Relaxed structures from a DFT study of Ge on Se's site in InSe (R3m)

They can include metastable forms and reference structures, such as a clean host or a free molecule. Learned potentials proposed many of the starting structures, and made any amorphous part.

A periodic cell (GeIn24Se23, charge -2), relaxed in r2SCAN+rVV10:
48
Lattice="-8.0384 2.3205 -8.4174 -2.0096 -8.1217 -8.4174 -10.048 1.1602 8.4174" pbc="T T T"
In -10.042 -5.805 -14.012
Se -10.034 -3.461 -12.782
Ge -10.068 -5.813 -10.228
Se -5.982 -5.801 -9.683
Se -12.078 -2.287 -9.673
Se -8.018 -2.276 -9.687
In -11.837 -4.765 -8.607
In -8.276 -4.769 -8.622
In -16.078 -4.634 -8.392
In -4.025 -4.646 -8.412
In -14.054 -1.155 -8.386
In -10.051 -1.178 -8.432
In -6.05 -1.16 -8.397
In -8.047 2.318 -8.381
In -12.053 -4.64 -5.798
In -8.032 -4.629 -5.802
In -16.057 -4.644 -5.614
In -4.028 -4.641 -5.635
In -14.048 -1.154 -5.609
In -10.052 -1.178 -5.639
In -6.038 -1.182 -5.617
Se -10.034 -5.818 -4.478
Se -14.033 -5.795 -4.379
Se -6.042 -5.8 -4.392
Se -12.048 -2.353 -4.369
Se -8.041 -2.343 -4.361
Se -4.002 -2.321 -4.364
Se -14.081 1.171 -4.368
Se -10.062 1.154 -4.363
Se -16.067 -2.318 -4.341
Se -6.008 1.146 -4.344
Se -10.095 -1.209 -1.278
Se -6.008 -1.211 -1.275
Se -12.037 -4.655 -1.229
Se -8.032 -4.638 -1.244
Se -14.083 -1.157 -1.249
Se -1.998 -1.149 -1.245
Se -16.09 2.338 -1.236
Se -12.114 2.326 -1.246
In -8.046 0.236 -0.214
In -10.029 -3.463 0.022
In -12.051 0.007 -0.014
In -4.049 0.006 -0.025
In -8.034 -0.03 2.604
In -10.026 -3.442 2.8
In -12.043 0.008 2.772
In -4.041 -0.004 2.765
Se -10.028 -1.125 4.054

A periodic cell (GeIn24Se23), relaxed in r2SCAN+rVV10:
48
Lattice="-8.0384 2.3205 -8.4174 -2.0096 -8.1217 -8.4174 -10.048 1.1602 8.4174" pbc="T T T"
In -10.063 -5.808 -14.059
Se -10.057 -3.529 -12.708
Ge -10.048 -5.808 -9.657
Se -5.902 -5.812 -9.72
Se -12.086 -2.234 -9.732
Se -7.977 -2.195 -9.696
In -12.097 -4.627 -8.637
In -8 -4.617 -8.64
In -16.118 -4.635 -8.371
In -14.073 -1.163 -8.392
In -10.055 -1.153 -8.434
In -12.08 -4.627 -5.802
In -8.014 -4.635 -5.809
In -16.093 -4.643 -5.579
In -4.004 -4.649 -5.604
In -18.102 -1.191 -5.586
In -14.061 -1.165 -5.618
In -10.05 -1.147 -5.635
In -6.021 -1.126 -5.592
Se -10.044 -5.803 -4.562
Se -14.026 -5.8 -4.407
Se -6.062 -5.795 -4.413
Se -12.043 -2.36 -4.397
Se -8.038 -2.362 -4.421
Se -3.988 -2.305 -4.373
Se -14.102 1.177 -4.406
Se -16.066 -2.316 -4.326
Se -10.042 1.167 -4.323
Se -6.07 1.188 -4.286
Se -12.042 -4.666 -1.277
Se -10.118 -1.286 -1.308
Se -5.966 -1.237 -1.331
Se -2.01 -1.16 -1.294
Se -12.187 2.319 -1.311
Se -16.091 2.365 -1.277
Se -8.044 -4.65 -1.236
Se -14.079 -1.158 -1.244
In -8.044 -0.052 -0.239
In -14.015 -3.48 0.022
In -10.066 -3.54 0.044
In -12.041 0.009 -0.037
In -4.025 -0.003 -0.028
In -0.027 -0.008 -0.01
In -16.045 0.075 0.034
In -8.027 -0.019 2.601
In -12.036 0.001 2.746
In -4.019 -0.013 2.771
Se -10 -1.144 3.991

A periodic cell (GeIn24Se23, atomic moments summing to 1.2 μB), relaxed in r2SCAN+rVV10:
48
Lattice="-8.0384 2.3205 -8.4174 -2.0096 -8.1217 -8.4174 -10.048 1.1602 8.4174" pbc="T T T"
In -10.066 -5.81 -14.081
Se -10.039 -3.522 -12.735
Ge -10 -5.693 -10.157
Se -5.897 -5.807 -9.7
Se -12.055 -2.353 -9.669
Se -7.99 -2.258 -9.665
In -8.076 -4.723 -8.616
In -12.016 -4.815 -8.538
In -16.106 -4.614 -8.374
In -10.044 -1.172 -8.426
In -6.017 -1.119 -8.369
In -8.029 -4.646 -5.78
In -12.051 -4.659 -5.712
In -16.084 -4.625 -5.581
In -4.018 -4.635 -5.581
In -18.081 -1.159 -5.592
In -14.067 -1.16 -5.648
In -10.044 -1.159 -5.633
In -6.027 -1.146 -5.575
Se -14.045 -5.793 -4.367
Se -10.023 -5.773 -4.414
Se -6.058 -5.802 -4.389
Se -8.041 -2.363 -4.391
Se -12.059 -2.347 -4.4
Se -14.083 1.172 -4.412
Se -16.06 -2.301 -4.326
Se -4.014 -2.316 -4.311
Se -10.037 1.161 -4.338
Se -6.067 1.192 -4.307
Se -12.035 -4.628 -1.258
Se -8.048 -4.632 -1.257
Se -10.096 -1.175 -1.265
Se -2.017 -1.178 -1.292
Se -6.068 -1.119 -1.255
Se -16.076 2.34 -1.258
Se -12.171 2.308 -1.277
Se -14.093 -1.16 -1.243
In -8.132 0.186 -0.092
In -14.027 -3.466 0.044
In -10.042 -3.475 0.029
In -6.031 -3.472 -0.014
In -12.092 0.003 0.006
In -4.015 0.005 -0.03
In -8.048 0.037 2.73
In -12.072 0 2.797
In -4.007 -0.003 2.764
Se -10.031 -1.139 4.048
In -10.069 1.16 8.386

A periodic cell (GeIn24Se23, charge -1, atomic moments summing to 0.6 μB), relaxed in r2SCAN+rVV10:
48
Lattice="-8.0384 2.3205 -8.4174 -2.0096 -8.1217 -8.4174 -10.048 1.1602 8.4174" pbc="T T T"
In -10.057 -5.803 -14.038
Se -10.048 -3.5 -12.73
Ge -10.073 -5.821 -10.002
Se -5.927 -5.817 -9.712
Se -12.083 -2.247 -9.712
Se -7.998 -2.221 -9.696
In -11.984 -4.688 -8.651
In -8.136 -4.695 -8.675
In -16.102 -4.634 -8.38
In -14.069 -1.163 -8.393
In -10.054 -1.157 -8.435
In -12.058 -4.636 -5.823
In -8.03 -4.635 -5.843
In -16.08 -4.644 -5.591
In -4.014 -4.645 -5.616
In -18.087 -1.16 -5.591
In -14.059 -1.162 -5.617
In -10.048 -1.154 -5.635
In -6.026 -1.142 -5.598
Se -10.037 -5.809 -4.536
Se -14.019 -5.789 -4.404
Se -6.065 -5.789 -4.416
Se -12.045 -2.362 -4.398
Se -8.037 -2.364 -4.408
Se -3.99 -2.31 -4.369
Se -14.094 1.178 -4.4
Se -16.067 -2.319 -4.327
Se -10.045 1.165 -4.326
Se -6.05 1.178 -4.3
Se -12.041 -4.659 -1.254
Se -10.114 -1.262 -1.297
Se -14.083 -1.156 -1.25
Se -5.978 -1.235 -1.315
Se -2.002 -1.152 -1.279
Se -12.17 2.316 -1.291
Se -16.09 2.351 -1.258
Se -8.043 -4.646 -1.243
In -8.043 0.077 -0.249
In -14.045 -3.48 0.013
In -10.05 -3.508 0.04
In -16.069 0.039 0.029
In -12.046 0.005 -0.031
In -4.035 -0.005 -0.032
In -0.019 -0.005 0.008
In -8.027 -0.018 2.585
In -12.039 0.009 2.754
In -4.022 -0.007 2.767
Se -10.005 -1.127 4.011

A periodic cell (GeIn24Se23, charge -2), relaxed in r2SCAN+rVV10:
48
Lattice="-8.0384 2.3205 -8.4174 -2.0096 -8.1217 -8.4174 -10.048 1.1602 8.4174" pbc="T T T"
In -10.049 -5.804 -14.132
Se -10.012 -3.501 -12.862
Se -6.063 -5.785 -9.701
Se -8.054 -2.352 -9.729
Se -12.039 -2.346 -9.72
Se -10.039 -5.803 -9.61
In -16.067 -4.659 -8.522
In -10.044 -1.175 -8.45
In -6.053 -1.204 -8.454
In -12.074 -4.646 -8.304
In -8.036 -4.623 -8.275
In -16.063 -4.642 -5.742
In -4.016 -4.643 -5.675
In -10.041 -1.166 -5.658
In -6.038 -1.188 -5.679
In -14.048 -1.126 -5.726
In -11.844 -4.762 -5.488
In -8.271 -4.747 -5.457
Se -16.061 -2.323 -4.476
Se -6.02 1.176 -4.465
Se -14.129 -5.811 -4.438
Se -5.978 -5.793 -4.41
Se -12.081 -2.275 -4.436
Se -8.017 -2.254 -4.376
Se -4.006 -2.318 -4.416
Se -14.028 1.122 -4.393
Se -10.028 1.18 -4.428
Ge -10.063 -5.81 -3.865
Se -8.017 -4.645 -1.361
Se -12.087 -4.628 -1.348
Se -14.077 -1.172 -1.318
Se -2.027 -1.164 -1.31
Se -10.029 -1.135 -1.314
Se -6.032 -1.133 -1.325
Se -16.093 2.276 -1.33
Se -12.029 2.319 -1.333
In -10.045 -3.476 -0.108
In -6.01 -3.465 -0.083
In -12.057 0.002 -0.063
In -14.089 -3.485 -0.034
In -4.039 0.01 -0.03
In -8.025 -0.02 0.119
In -10.038 -3.489 2.674
In -12.042 0.004 2.724
In -4.037 0.016 2.761
In -8.019 0.251 2.937
Se -10.069 -1.223 3.962
In -10.053 1.165 8.336

A periodic cell (GeIn24Se23), relaxed in r2SCAN+rVV10:
48
Lattice="-8.0384 2.3205 -8.4174 -2.0096 -8.1217 -8.4174 -10.048 1.1602 8.4174" pbc="T T T"
In -10.065 -5.822 -14.107
Se -10.024 -3.526 -12.82
Se -6.07 -5.784 -9.676
Se -12.04 -2.344 -9.728
Se -8.045 -2.35 -9.662
Se -10.044 -5.792 -9.551
In -16.083 -4.638 -8.503
In -10.065 -1.157 -8.433
In -12.091 -4.612 -8.331
In -8.024 -4.631 -8.284
In -3.956 -4.657 -5.702
In -16.103 -4.626 -5.716
In -14.059 -1.172 -5.729
In -5.998 -1.09 -5.719
In -10.059 -1.166 -5.641
In -12.102 -4.623 -5.505
In -7.99 -4.609 -5.448
Ge -10.056 -5.816 -4.496
Se -14.184 -5.815 -4.374
Se -5.897 -5.809 -4.368
Se -16.058 -2.322 -4.436
Se -4.04 -2.331 -4.44
Se -12.092 -2.248 -4.356
Se -7.969 -2.199 -4.387
Se -14.012 1.076 -4.371
Se -10.039 1.162 -4.389
Se -6.032 1.198 -4.41
Se -12.042 -4.666 -1.376
Se -8.046 -4.647 -1.374
Se -16.089 2.362 -1.392
Se -14.053 -1.152 -1.316
Se -2.03 -1.167 -1.316
Se -10.021 -1.145 -1.276
Se -6.053 -1.121 -1.28
Se -12.029 2.327 -1.289
In -14.052 -3.486 -0.075
In -10.049 -3.5 -0.08
In -6.023 -3.479 -0.095
In -16.069 0.038 -0.09
In -12.051 0.002 -0.025
In -4.021 0.002 -0.013
In -8.044 -0.017 0.099
In -10.054 -3.552 2.702
In -12.046 -0.004 2.768
In -4.025 0.001 2.775
In -8.056 -0.062 2.934
Se -10.115 -1.296 4.037
In -10.059 1.154 8.352

A periodic cell (GeIn24Se23, charge -1, atomic moments summing to 0.6 μB), relaxed in r2SCAN+rVV10:
48
Lattice="-8.0384 2.3205 -8.4174 -2.0096 -8.1217 -8.4174 -10.048 1.1602 8.4174" pbc="T T T"
In -10.055 -5.814 -14.129
Se -10.021 -3.516 -12.843
Se -6.071 -5.78 -9.684
Se -8.048 -2.355 -9.692
Se -12.041 -2.345 -9.721
Se -10.042 -5.794 -9.587
In -16.073 -4.651 -8.518
In -10.055 -1.161 -8.445
In -12.078 -4.628 -8.313
In -8.037 -4.627 -8.274
In -3.985 -4.653 -5.695
In -16.082 -4.633 -5.732
In -14.062 -1.153 -5.729
In -10.057 -1.156 -5.651
In -6.015 -1.138 -5.702
In -11.968 -4.688 -5.488
In -8.13 -4.667 -5.444
Se -16.061 -2.325 -4.451
Se -14.162 -5.813 -4.406
Se -5.932 -5.804 -4.391
Se -4.025 -2.33 -4.428
Se -12.092 -2.249 -4.395
Se -7.996 -2.212 -4.383
Se -14.017 1.094 -4.383
Se -10.028 1.177 -4.406
Se -6.025 1.186 -4.441
Ge -10.057 -5.811 -4.121
Se -12.048 -4.659 -1.385
Se -8.039 -4.652 -1.381
Se -16.087 2.322 -1.375
Se -14.063 -1.167 -1.321
Se -2.033 -1.166 -1.325
Se -10.019 -1.137 -1.288
Se -6.048 -1.121 -1.291
Se -12.02 2.323 -1.31
In -14.056 -3.495 -0.067
In -10.047 -3.491 -0.098
In -6.026 -3.475 -0.094
In -16.081 0 -0.069
In -12.056 0.001 -0.041
In -4.025 0.008 -0.02
In -8.037 -0.005 0.115
In -10.046 -3.528 2.687
In -12.049 0 2.751
In -4.029 0.005 2.771
In -8.045 0.09 2.949
Se -10.101 -1.27 4
In -10.055 1.152 8.331

A periodic cell (GeIn24Se23), relaxed in r2SCAN+rVV10:
48
Lattice="-8.0384 2.3205 -8.4174 -2.0096 -8.1217 -8.4174 -10.048 1.1602 8.4174" pbc="T T T"
In -10.054 -5.802 -14.078
Se -10.014 -3.505 -12.792
Se -12.03 -2.306 -9.716
Se -6.07 -5.763 -9.645
Se -8.036 -2.338 -9.623
Se -10.037 -5.774 -9.52
In -16.082 -4.623 -8.477
In -10.054 -1.148 -8.399
In -12.102 -4.583 -8.342
In -8.021 -4.616 -8.226
In -16.104 -4.607 -5.689
In -3.945 -4.631 -5.673
In -14.041 -1.145 -5.698
In -5.988 -1.07 -5.686
In -10.051 -1.156 -5.61
In -12.132 -4.585 -5.522
In -7.958 -4.592 -5.38
Ge -10.072 -5.814 -4.599
Se -14.172 -5.791 -4.352
Se -16.046 -2.297 -4.416
Se -4.021 -2.305 -4.412
Se -10.029 1.175 -4.363
Se -6.025 1.217 -4.374
Se -5.88 -5.799 -4.325
Se -12.082 -2.249 -4.323
Se -7.961 -2.183 -4.344
Se -14.021 1.113 -4.341
Se -12.045 -4.648 -1.351
Se -16.09 2.382 -1.368
Se -8.037 -4.626 -1.339
Se -2.024 -1.154 -1.273
Se -14.055 -1.137 -1.28
Se -10.036 -1.136 -1.285
Se -6.024 -1.111 -1.283
Se -12.038 2.338 -1.28
In -10.052 -3.477 -0.063
In -6.011 -3.454 -0.069
In -16.069 0.064 -0.056
In -12.061 -6.946 -0.034
In -14.05 -3.474 -0.045
In -12.045 0.019 -0.007
In -4.018 0.026 0.013
In -8.039 -0.031 0.071
In -10.049 -3.533 2.721
In -12.031 0.019 2.786
In -4.017 0.015 2.803
In -8.052 -0.086 2.897
Se -10.099 -1.273 4.059

A periodic cell (GeIn64Se63, charge -2), relaxed in r2SCAN+rVV10:
128
Lattice="-16.0767 0 0 -8.0384 -13.9229 0 -8.0384 -4.641 16.8348" pbc="T T T"
In -18.09 -10.442 2.733
In -14.074 -10.445 2.732
In -16.082 -6.967 2.73
In -24.118 -13.924 2.767
In -20.105 -13.928 2.761
In -16.081 -13.95 2.774
In -12.06 -13.929 2.759
In -22.114 -10.446 2.76
In -10.047 -10.446 2.759
In -20.117 -6.953 2.77
In -12.045 -6.954 2.768
In -8.045 -6.964 2.769
In -18.092 -3.48 2.759
In -14.068 -3.478 2.759
In -10.052 -3.486 2.77
In -6.033 -3.483 2.77
Se -20.093 -11.601 4.02
Se -16.083 -11.607 4.008
Se -12.069 -11.601 4.018
Se -8.043 -11.607 4.039
Se -18.089 -8.124 4.011
Se -14.072 -8.125 4.008
Se -10.048 -8.133 4.043
Se -6.041 -8.131 4.042
Se -16.08 -4.653 4.015
Se -12.066 -4.637 4.044
Se -8.042 -4.644 4.044
Se -4.021 -4.635 4.044
Se -14.074 -1.163 4.039
Se -10.065 -1.167 4.045
Se -6.022 -1.166 4.047
Se -2.012 -1.162 4.034
Se -20.128 -13.919 7.143
Se -16.086 -13.927 7.119
Se -12.046 -13.923 7.133
Se -22.122 -10.464 7.139
Se -10.047 -10.463 7.142
Se -18.096 -10.442 7.122
Se -14.074 -10.444 7.114
Se -20.108 -6.961 7.119
Se -16.081 -6.959 7.115
Se -12.062 -6.96 7.122
Se -8.049 -6.971 7.143
Se -18.08 -3.464 7.135
Se -14.087 -3.462 7.137
Se -10.065 -3.477 7.144
Se -6.036 -3.482 7.141
Se -24.123 -13.923 7.25
In -28.126 -16.235 8.411
In -20.125 -16.231 8.421
In -18.11 -12.774 8.388
In -14.058 -12.774 8.382
In -24.121 -9.305 8.42
In -20.123 -9.29 8.387
In -16.081 -9.28 8.385
In -12.05 -9.292 8.386
In -18.094 -5.782 8.381
In -14.072 -5.779 8.388
In -10.059 -5.802 8.405
In -6.036 -5.807 8.402
In -8.048 -2.318 8.402
In -24.122 -16.259 8.563
In -26.149 -12.759 8.562
In -22.104 -12.754 8.568
In -28.117 -16.232 11.202
In -20.13 -16.224 11.212
In -16.086 -16.23 11.186
In -18.107 -12.772 11.166
In -14.059 -12.775 11.161
In -24.124 -9.31 11.21
In -20.117 -9.287 11.165
In -16.078 -9.278 11.167
In -12.048 -9.286 11.164
In -22.104 -5.808 11.185
In -18.094 -5.78 11.16
In -14.07 -5.781 11.166
In -10.064 -5.805 11.188
In -24.124 -16.003 11.375
In -25.927 -12.884 11.374
In -22.325 -12.878 11.38
Se -16.083 -13.908 12.44
Se -18.088 -10.439 12.427
Se -14.073 -10.444 12.427
Se -20.089 -6.965 12.438
Se -16.085 -6.959 12.427
Se -12.075 -6.967 12.442
Se -8.046 -6.954 12.444
Se -10.051 -3.483 12.444
Se -6.043 -3.484 12.438
Se -20.052 -13.917 12.466
Se -12.119 -13.926 12.461
Se -22.085 -10.394 12.464
Se -10.085 -10.399 12.463
Se -18.12 -3.526 12.463
Se -14.05 -3.526 12.465
Ge -24.126 -13.923 12.959
Se -28.148 -16.252 15.532
Se -24.124 -16.272 15.528
Se -20.096 -16.253 15.533
Se -16.084 -16.248 15.544
Se -26.15 -12.762 15.523
Se -22.098 -12.762 15.526
Se -18.09 -12.76 15.544
Se -14.075 -12.76 15.547
Se -24.122 -9.279 15.532
Se -20.094 -9.29 15.544
Se -12.072 -9.29 15.543
Se -22.111 -5.807 15.545
Se -18.089 -5.814 15.548
Se -14.082 -5.814 15.549
Se -10.055 -5.808 15.548
Se -16.083 -9.287 15.553
In -26.128 -15.087 16.782
In -22.117 -15.091 16.782
In -18.096 -15.082 16.808
In -14.071 -15.084 16.809
In -24.125 -11.612 16.779
In -20.103 -11.609 16.822
In -16.084 -11.609 16.821
In -12.062 -11.607 16.825
In -22.108 -8.133 16.808
In -18.095 -8.129 16.821
In -14.07 -8.129 16.822
In -10.059 -8.135 16.808
In -20.097 -4.645 16.81
In -16.086 -4.649 16.829
In -12.072 -4.646 16.809
In -8.043 -4.645 16.816

A periodic cell (GeIn64Se63, charge -1, atomic moments summing to 0.5 μB), relaxed in r2SCAN+rVV10:
128
Lattice="-16.0767 0 0 -8.0384 -13.9229 0 -8.0384 -4.641 16.8348" pbc="T T T"
In -16.075 -13.924 2.743
In -12.054 -13.925 2.749
In -18.086 -10.441 2.734
In -14.067 -10.444 2.734
In -20.096 -6.958 2.744
In -16.078 -6.962 2.733
In -12.054 -6.959 2.744
In -24.112 -13.922 2.758
In -20.101 -13.926 2.751
In -22.11 -10.446 2.752
In -10.042 -10.445 2.751
In -8.038 -6.958 2.761
In -18.087 -3.478 2.751
In -14.064 -3.477 2.751
In -10.044 -3.486 2.76
In -6.03 -3.485 2.76
Se -20.091 -11.601 4.014
Se -16.078 -11.601 4.008
Se -12.062 -11.601 4.014
Se -8.039 -11.606 4.033
Se -18.085 -8.124 4.009
Se -14.07 -8.125 4.005
Se -10.051 -8.126 4.023
Se -6.026 -8.125 4.022
Se -16.076 -4.648 4.013
Se -12.06 -4.645 4.026
Se -8.038 -4.643 4.04
Se -4.016 -4.644 4.027
Se -14.068 -1.162 4.032
Se -10.047 -1.16 4.019
Se -6.029 -1.16 4.021
Se -2.009 -1.161 4.027
Se -20.125 -13.919 7.143
Se -16.082 -13.926 7.106
Se -12.04 -13.921 7.138
Se -22.12 -10.467 7.143
Se -10.045 -10.469 7.145
Se -18.093 -10.444 7.113
Se -14.069 -10.443 7.105
Se -20.104 -6.961 7.105
Se -16.079 -6.957 7.107
Se -12.06 -6.959 7.108
Se -8.046 -6.976 7.138
Se -18.079 -3.464 7.134
Se -14.086 -3.46 7.139
Se -10.066 -3.474 7.139
Se -6.027 -3.476 7.138
Se -24.12 -13.924 7.298
In -28.123 -16.236 8.415
In -20.118 -16.233 8.421
In -18.098 -12.771 8.379
In -14.063 -12.768 8.374
In -24.12 -9.301 8.419
In -20.112 -9.283 8.377
In -16.077 -9.278 8.376
In -12.053 -9.283 8.377
In -18.093 -5.789 8.373
In -14.067 -5.787 8.378
In -10.056 -5.801 8.395
In -6.03 -5.805 8.393
In -8.045 -2.314 8.395
In -10.082 -12.75 8.546
In -16.085 -2.358 8.545
In -22.081 -12.747 8.55
In -28.12 -16.234 11.208
In -20.114 -16.232 11.214
In -16.079 -16.231 11.182
In -18.075 -12.763 11.162
In -14.082 -12.761 11.156
In -24.116 -9.299 11.212
In -20.093 -9.265 11.159
In -16.074 -9.276 11.161
In -12.064 -9.265 11.159
In -22.1 -5.805 11.18
In -18.094 -5.805 11.156
In -14.06 -5.804 11.161
In -10.054 -5.802 11.182
In -24.119 -16.199 11.364
In -26.101 -12.782 11.37
In -22.132 -12.778 11.374
Se -16.077 -13.916 12.449
Se -18.081 -10.436 12.427
Se -14.073 -10.438 12.431
Se -20.092 -6.96 12.446
Se -16.079 -6.963 12.43
Se -12.063 -6.961 12.445
Se -8.039 -6.95 12.447
Se -10.039 -3.485 12.447
Se -6.042 -3.487 12.442
Se -20 -13.929 12.495
Se -12.159 -13.929 12.489
Se -22.063 -10.353 12.492
Se -10.095 -10.358 12.486
Se -18.141 -3.557 12.489
Se -14.021 -3.555 12.49
Ge -24.116 -13.916 12.568
Se -28.143 -16.254 15.525
Se -20.092 -16.252 15.524
Se -16.078 -16.252 15.526
Se -24.118 -16.245 15.502
Se -26.124 -12.771 15.499
Se -22.111 -12.77 15.506
Se -18.081 -12.765 15.531
Se -14.075 -12.765 15.534
Se -24.116 -9.28 15.524
Se -20.091 -9.284 15.528
Se -16.078 -9.288 15.529
Se -12.065 -9.284 15.527
Se -22.109 -5.807 15.527
Se -18.088 -5.816 15.534
Se -14.068 -5.816 15.53
Se -10.047 -5.807 15.53
In -26.127 -15.087 16.779
In -22.107 -15.089 16.78
In -18.084 -15.087 16.797
In -14.07 -15.088 16.798
In -24.119 -11.607 16.778
In -20.097 -11.608 16.79
In -16.078 -11.602 16.809
In -12.053 -11.607 16.789
In -22.102 -8.126 16.797
In -18.083 -8.132 16.808
In -14.07 -8.131 16.807
In -10.052 -8.128 16.797
In -20.097 -4.648 16.798
In -16.075 -4.643 16.789
In -12.06 -4.648 16.796
In -8.037 -4.645 16.804

A periodic cell (GeIn64Se63), relaxed in r2SCAN+rVV10:
128
Lattice="-16.0767 0 0 -8.0384 -13.9229 0 -8.0384 -4.641 16.8348" pbc="T T T"
In -20.104 -13.919 2.741
In -16.077 -13.907 2.719
In -12.053 -13.919 2.74
In -22.109 -10.445 2.743
In -18.09 -10.439 2.734
In -14.066 -10.438 2.732
In -10.044 -10.441 2.742
In -20.091 -6.961 2.725
In -16.078 -6.958 2.733
In -12.059 -6.958 2.729
In -8.037 -6.954 2.748
In -18.086 -3.477 2.742
In -14.066 -3.475 2.743
In -10.043 -3.479 2.745
In -6.032 -3.478 2.743
In -24.112 -13.919 2.75
Se -20.094 -11.599 4.012
Se -16.078 -11.595 4
Se -12.061 -11.598 4.007
Se -8.04 -11.6 4.025
Se -18.086 -8.12 4.003
Se -14.068 -8.119 3.999
Se -10.053 -8.119 4.009
Se -6.021 -8.121 4.006
Se -16.076 -4.643 4.009
Se -12.056 -4.643 4.009
Se -8.038 -4.638 4.024
Se -4.021 -4.645 4.005
Se -14.067 -1.161 4.024
Se -2.01 -1.159 4.019
Se -10.043 -1.149 3.999
Se -6.036 -1.15 4
Se -16.085 -13.928 7.107
Se -12.049 -13.928 7.138
Se -10.043 -10.452 7.149
Se -18.084 -10.445 7.113
Se -14.062 -10.447 7.105
Se -20.102 -6.971 7.106
Se -16.075 -6.962 7.104
Se -12.053 -6.961 7.107
Se -8.04 -6.976 7.142
Se -18.086 -3.474 7.134
Se -14.068 -3.475 7.143
Se -10.059 -3.476 7.143
Se -6.029 -3.483 7.137
Se -20.121 -13.918 7.17
Se -22.113 -10.474 7.173
Se -24.116 -13.926 7.293
In -20.102 -16.242 8.427
In -16.078 -16.237 8.402
In -18.082 -12.762 8.391
In -14.076 -12.765 8.378
In -24.115 -9.288 8.428
In -20.091 -9.284 8.389
In -16.069 -9.281 8.378
In -12.063 -9.275 8.385
In -22.099 -5.809 8.4
In -18.089 -5.809 8.373
In -14.063 -5.809 8.383
In -10.053 -5.805 8.402
In -4.019 -2.323 8.414
In -22.082 -12.755 8.543
In -10.091 -12.745 8.488
In -16.08 -2.374 8.482
In -28.122 -16.241 11.203
In -20.097 -16.245 11.216
In -16.074 -16.236 11.191
In -18.045 -12.755 11.173
In -14.094 -12.759 11.162
In -24.113 -9.288 11.216
In -20.065 -9.261 11.171
In -16.067 -9.281 11.169
In -12.071 -9.259 11.168
In -22.093 -5.809 11.188
In -18.092 -5.831 11.158
In -14.052 -5.827 11.165
In -10.046 -5.803 11.19
In -24.113 -16.362 11.302
In -26.217 -12.712 11.318
In -22.006 -12.717 11.383
Ge -24.12 -13.94 12.161
Se -18.071 -10.44 12.448
Se -14.066 -10.443 12.44
Se -16.073 -6.966 12.438
Se -6.029 -3.487 12.448
Se -19.973 -13.939 12.513
Se -16.066 -13.923 12.464
Se -12.157 -13.933 12.49
Se -10.092 -10.357 12.495
Se -22.056 -10.342 12.508
Se -20.086 -6.963 12.459
Se -12.055 -6.962 12.456
Se -8.032 -6.953 12.458
Se -18.138 -3.568 12.488
Se -14.013 -3.566 12.495
Se -10.034 -3.488 12.46
Se -28.141 -16.245 15.517
Se -24.118 -16.211 15.476
Se -20.094 -16.244 15.518
Se -16.08 -16.248 15.518
Se -26.11 -12.771 15.484
Se -22.121 -12.769 15.496
Se -18.078 -12.759 15.521
Se -14.076 -12.763 15.521
Se -24.117 -9.277 15.521
Se -20.09 -9.273 15.52
Se -16.077 -9.281 15.514
Se -12.063 -9.274 15.517
Se -22.112 -5.801 15.517
Se -18.093 -5.806 15.52
Se -14.065 -5.806 15.518
Se -10.046 -5.8 15.521
In -26.13 -15.08 16.778
In -22.105 -15.083 16.777
In -18.083 -15.08 16.788
In -14.074 -15.084 16.789
In -24.12 -11.598 16.779
In -20.094 -11.598 16.772
In -16.075 -11.592 16.797
In -12.054 -11.601 16.766
In -22.102 -8.118 16.79
In -18.078 -8.123 16.795
In -14.074 -8.123 16.794
In -10.052 -8.119 16.79
In -20.103 -4.642 16.788
In -16.078 -4.627 16.757
In -12.057 -4.641 16.788
In -8.038 -4.64 16.795

A periodic cell (GeIn24Se23), relaxed in HSE06:
48
Lattice="-8.0384 2.3205 -8.4174 -2.0096 -8.1217 -8.4174 -10.048 1.1602 8.4174" pbc="T T T"
In -10.062 -5.818 -14.109
Se -10.027 -3.517 -12.84
Se -6.069 -5.783 -9.654
Se -12.041 -2.343 -9.704
Se -8.046 -2.351 -9.643
Se -10.049 -5.793 -9.544
In -16.084 -4.637 -8.497
In -10.062 -1.154 -8.429
In -12.09 -4.615 -8.336
In -8.033 -4.635 -8.288
In -3.961 -4.651 -5.703
In -16.106 -4.63 -5.712
In -14.058 -1.171 -5.725
In -5.993 -1.094 -5.719
In -10.06 -1.165 -5.641
In -12.136 -4.6 -5.513
In -7.949 -4.588 -5.454
Ge -10.05 -5.814 -4.605
Se -16.055 -2.324 -4.451
Se -14.184 -5.817 -4.382
Se -5.89 -5.813 -4.37
Se -4.035 -2.33 -4.447
Se -12.092 -2.241 -4.36
Se -7.967 -2.19 -4.393
Se -14.002 1.074 -4.374
Se -10.036 1.162 -4.407
Se -6.033 1.191 -4.424
Se -12.038 -4.67 -1.366
Se -8.055 -4.65 -1.362
Se -16.087 2.367 -1.377
Se -14.055 -1.153 -1.298
Se -2.032 -1.167 -1.302
Se -10.021 -1.147 -1.258
Se -6.056 -1.128 -1.255
Se -12.031 2.326 -1.27
In -14.045 -3.489 -0.074
In -10.054 -3.501 -0.075
In -6.031 -3.487 -0.09
In -16.071 0.041 -0.087
In -12.052 0.001 -0.022
In -4.021 0.001 -0.01
In -8.047 -0.013 0.096
In -10.051 -3.547 2.705
In -12.051 -0.003 2.767
In -4.022 0.002 2.776
In -8.052 -0.105 2.929
Se -10.122 -1.291 4.032
In -10.061 1.153 8.353
